Crystal record: Ag4TeO5 (I4)

The starting structure is a calculated one from the Alexandria database (agm006125258).

Method
The geometry is from r2SCAN (our DFT code, 500 eV cutoff) under symmetry constraints. Values from PBEsol (our DFT code) follow a separate relaxation.

Computing times, on virtual CPUs of a shared AMD EPYC server
Method | k-points | One run
r2SCAN (our DFT code) | 8×8×8 | 2.2 min on 1 CPU
r2SCAN (VASP) | 8×8×8 | not given
PBEsol (our DFT code) | 8×8×8 | 1.8 min on 1 CPU
r2SCAN-L (VASP) | 8×8×8 | not given
r2SCAN (our DFT code, second run) | 8×8×8 | 76 s on 1 CPU
One run is the wall time to compute the 10-atom cell from scratch, at fixed geometry with those k-points, plus any analysis of its bands, orbitals and charges, which differs between methods.

A machine-learned potential finds that this structure, once disturbed, distorts and gains at least 15 meV per atom. The density of states is a broadened average over interpolated bands, and can be 20% or more from the value at the Fermi level itself.

Structure
The crystal is tetragonal, I4 (No. 79), with a = 7.249 Å, c = 5.226 Å. Its sites are O 2a (0, 0, 0.137), 8c (0.384, 0.266, 0.062); Ag 8c (0.062, 0.323, 0.010); Te 2a (0, 0, 0.495).

Properties
Property | Method and value
Formation energy (eV/atom) | r2SCAN gives −0.468, PBEsol gives −0.359
Volume per atom (Å³) | r2SCAN gives 13.73, PBEsol gives 13.39
Density of states at E_F (states/eV per atom) | r2SCAN gives 0.34, PBEsol gives 0.36

It has no band gap in r2SCAN, and the states at the Fermi level are mainly O p and Ag d. In VASP, r2SCAN gives a formation energy of −0.511 eV/atom. The hybrid HSE06 in our DFT code has no result, as its relaxation didn't settle in 14 steps. The machine-learned potential MACE-MPA-0 has no result, as it relaxes the parent to another structure.